Relaxed structures: InGa3P2Sb2

Shear strain was applied to InGa3P2Sb2 between [11-20] and [1-100]. The strain is the decrease of the right angle between them, in hundredths of a radian. Indices refer to the conventional cell of the ordered crystal (R3m). Only the atoms relaxed in the strained cells.

InGa3P2Sb2 (R3m), relaxed in SOGGA (VASP):
{"group": "R3m", "cell": {"a": 4.128, "c": 40.989}, "sites": [["Ga", "3a", 0, 0, 0.2502], ["Ga", "3a", 0, 0, 0.5105], ["Ga", "3a", 0, 0, 0.9898], ["In", "3a", 0, 0, 0.7479], ["P", "3a", 0, 0, 0.1925], ["P", "3a", 0, 0, 0.9327], ["Sb", "3a", 0, 0, 0.446], ["Sb", "3a", 0, 0, 0.6804]]}

InGa3P2Sb2 (R3m), relaxed in r2SCAN+SOC (our DFT code):
{"group": "R3m", "cell": {"a": 4.166, "c": 41.249}, "sites": [["Ga", "3a", 0, 0, 0.25], ["Ga", "3a", 0, 0, 0.5099], ["Ga", "3a", 0, 0, 0.9902], ["In", "3a", 0, 0, 0.7481], ["P", "3a", 0, 0, 0.1925], ["P", "3a", 0, 0, 0.9332], ["Sb", "3a", 0, 0, 0.4456], ["Sb", "3a", 0, 0, 0.6805]]}

InGa3P2Sb2 (R3m), relaxed in HISS (our DFT code):
{"group": "R3m", "cell": {"a": 4.136, "c": 41.034}, "sites": [["Ga", "3a", 0, 0, 0.2499], ["Ga", "3a", 0, 0, 0.5083], ["Ga", "3a", 0, 0, 0.991], ["In", "3a", 0, 0, 0.7487], ["P", "3a", 0, 0, 0.1925], ["P", "3a", 0, 0, 0.9337], ["Sb", "3a", 0, 0, 0.4448], ["Sb", "3a", 0, 0, 0.6811]]}

InGa3P2Sb2 (R3m), +1.5% shear strain between [11-20] and [1-100], relaxed in r2SCAN (our DFT code):
8
Lattice="-2.0555 3.5914 0 -4.1651 -0.0312 0 2.0735 -1.1867 13.7633" pbc="T T T"
Ga 0.003 0.002 0.409
P -0.002 0.002 2.762
Ga -4.145 2.375 3.436
P -4.142 2.374 5.813
Ga -2.065 1.187 6.467
Sb -2.086 1.183 9.125
In 0.004 -0.004 10.404
Sb -0.009 0.002 13.195

InGa3P2Sb2 (R3m), +1.5% shear strain between [11-20] and [1-100], relaxed in PBEsol (our DFT code):
8
Lattice="-2.0464 3.5756 0 -4.1467 -0.0311 0 2.0644 -1.1815 13.7102" pbc="T T T"
Ga 0.002 0 0.412
P -0.004 0 2.76
Ga -4.127 2.363 3.418
P -4.124 2.363 5.792
Ga -2.054 1.181 6.434
Sb -2.074 1.182 9.085
In 0.006 0 10.368
Sb -0.011 0 13.143

InGa3P2Sb2 (R3m), +1.5% shear strain between [11-20] and [1-100], relaxed in SOGGA (VASP):
8
Lattice="-2.037 3.5591 0 -4.1276 -0.031 0 2.0549 -1.1761 13.6645" pbc="T T T"
Ga 0.001 0 0.419
P -0.004 0 2.757
Ga -4.108 2.352 3.407
P -4.104 2.352 5.772
Ga -2.043 1.176 6.404
Sb -2.065 1.176 9.047
In 0.005 0 10.336
Sb -0.012 0 13.101

InGa3P2Sb2 (R3m), +1.5% shear strain between [11-20] and [1-100], relaxed in HISS (our DFT code):
8
Lattice="-2.0418 3.5675 0 -4.1373 -0.031 0 2.0597 -1.1788 13.6768" pbc="T T T"
Ga 0.006 -0.002 0.369
P 0 -0.001 2.721
Ga -4.117 2.356 3.425
P -4.116 2.356 5.779
Ga -2.053 1.178 6.496
Sb -2.071 1.183 9.101
In -0.006 0.004 10.312
Sb -0.003 -0.002 13.085

InGa3P2Sb2 (R3m), +1.5% shear strain between [11-20] and [1-100], relaxed in LDA (CP2K):
8
Lattice="-2.0324 3.5512 0 -4.1184 -0.0309 0 2.0503 -1.1734 13.5989" pbc="T T T"
Ga 0.001 0 0.4
P -0.003 0 2.734
Ga -4.099 2.347 3.389
P -4.097 2.347 5.747
Ga -2.041 1.173 6.388
Sb -2.059 1.173 9.018
In 0.006 0 10.282
Sb -0.01 0 13.037

InGa3P2Sb2 (R3m), +3% shear strain between [11-20] and [1-100], relaxed in r2SCAN (our DFT code):
8
Lattice="-2.0284 3.5758 0 -4.1651 -0.0625 0 2.0645 -1.1711 13.7633" pbc="T T T"
Ga 0.005 0.003 0.407
P -0.005 0.003 2.761
Ga -4.127 2.344 3.438
P -4.121 2.343 5.814
Ga -2.05 1.17 6.471
Sb -2.083 1.166 9.126
In 0.015 -0.005 10.402
Sb -0.019 0.003 13.194

InGa3P2Sb2 (R3m), +3% shear strain between [11-20] and [1-100], relaxed in PBEsol (our DFT code):
8
Lattice="-2.0195 3.5601 0 -4.1467 -0.0622 0 2.0554 -1.166 13.7102" pbc="T T T"
Ga 0.003 0.001 0.412
P -0.008 0.001 2.76
Ga -4.108 2.332 3.418
P -4.101 2.331 5.792
Ga -2.035 1.164 6.434
Sb -2.074 1.166 9.085
In 0.012 0 10.368
Sb -0.021 0.002 13.143

InGa3P2Sb2 (R3m), +3% shear strain between [11-20] and [1-100], relaxed in SOGGA (VASP):
8
Lattice="-2.0102 3.5436 0 -4.1276 -0.0619 0 2.0459 -1.1606 13.6645" pbc="T T T"
Ga 0.002 0.001 0.419
P -0.008 0.001 2.757
Ga -4.088 2.322 3.407
P -4.081 2.321 5.772
Ga -2.023 1.159 6.404
Sb -2.065 1.159 9.046
In 0.012 -0.002 10.336
Sb -0.023 0.002 13.101

InGa3P2Sb2 (R3m), +3% shear strain between [11-20] and [1-100], relaxed in HISS (our DFT code):
8
Lattice="-2.0149 3.552 0 -4.1373 -0.0621 0 2.0507 -1.1633 13.6768" pbc="T T T"
Ga 0.01 -0.003 0.373
P 0 -0.004 2.724
Ga -4.096 2.32 3.426
P -4.085 2.313 5.78
Ga -2.03 1.151 6.486
Sb -2.083 1.185 9.096
In -0.009 0.02 10.315
Sb -0.011 -0.002 13.088

InGa3P2Sb2 (R3m), +3% shear strain between [11-20] and [1-100], relaxed in LDA (CP2K):
8
Lattice="-2.0057 3.5357 0 -4.1184 -0.0618 0 2.0413 -1.158 13.5989" pbc="T T T"
Ga 0.002 0.001 0.4
P -0.007 0.001 2.734
Ga -4.079 2.316 3.39
P -4.075 2.316 5.747
Ga -2.023 1.156 6.388
Sb -2.058 1.157 9.018
In 0.013 -0.001 10.282
Sb -0.021 0.002 13.037

InGa3P2Sb2 (R3m), +4.5% shear strain between [11-20] and [1-100], relaxed in r2SCAN (our DFT code):
8
Lattice="-2.0014 3.5602 0 -4.1651 -0.0937 0 2.0555 -1.1555 13.7633" pbc="T T T"
Ga 0.005 0.004 0.406
P -0.01 0.003 2.76
Ga -4.11 2.311 3.439
P -4.101 2.311 5.814
Ga -2.035 1.152 6.472
Sb -2.078 1.152 9.127
In 0.027 -0.004 10.401
Sb -0.031 0.005 13.193

InGa3P2Sb2 (R3m), +4.5% shear strain between [11-20] and [1-100], relaxed in PBEsol (our DFT code):
8
Lattice="-1.9926 3.5445 0 -4.1467 -0.0933 0 2.0464 -1.1504 13.7102" pbc="T T T"
Ga 0.003 0.003 0.412
P -0.012 0.002 2.76
Ga -4.089 2.3 3.419
P -4.078 2.298 5.792
Ga -2.014 1.145 6.433
Sb -2.074 1.15 9.084
In 0.019 -0.001 10.369
Sb -0.034 0.004 13.143

InGa3P2Sb2 (R3m), +4.5% shear strain between [11-20] and [1-100], relaxed in SOGGA (VASP):
8
Lattice="-1.9834 3.5282 0 -4.1276 -0.0929 0 2.037 -1.1451 13.6645" pbc="T T T"
Ga 0.002 0.003 0.421
P -0.015 0.003 2.758
Ga -4.07 2.291 3.408
P -4.058 2.29 5.772
Ga -2 1.141 6.4
Sb -2.065 1.142 9.043
In 0.021 -0.003 10.338
Sb -0.036 0.004 13.102

InGa3P2Sb2 (R3m), +4.5% shear strain between [11-20] and [1-100], relaxed in r2SCAN+SOC (our DFT code):
8
Lattice="-2.0016 3.5606 0 -4.1655 -0.0937 0 2.0557 -1.1556 13.7502" pbc="T T T"
Ga 0.004 0.001 0.404
P -0.013 0.001 2.757
Ga -4.113 2.31 3.436
P -4.104 2.31 5.81
Ga -2.037 1.151 6.467
Sb -2.073 1.157 9.119
In 0.035 0.001 10.389
Sb -0.032 0.002 13.18

InGa3P2Sb2 (R3m), +4.5% shear strain between [11-20] and [1-100], relaxed in HISS (our DFT code):
8
Lattice="-1.988 3.5364 0 -4.1373 -0.0931 0 2.0418 -1.1478 13.6768" pbc="T T T"
Ga 0.011 -0.002 0.381
P -0.006 -0.006 2.729
Ga -4.08 2.286 3.427
P -4.065 2.276 5.783
Ga -2.015 1.128 6.468
Sb -2.081 1.178 9.087
In 0.011 0.029 10.321
Sb -0.024 -0.001 13.092

InGa3P2Sb2 (R3m), +4.5% shear strain between [11-20] and [1-100], relaxed in LDA (CP2K):
8
Lattice="-1.9789 3.5203 0 -4.1184 -0.0927 0 2.0324 -1.1425 13.5989" pbc="T T T"
Ga 0.002 0.002 0.401
P -0.012 0.002 2.734
Ga -4.061 2.285 3.39
P -4.053 2.284 5.747
Ga -2.004 1.138 6.387
Sb -2.056 1.142 9.017
In 0.024 -0.001 10.283
Sb -0.034 0.003 13.037
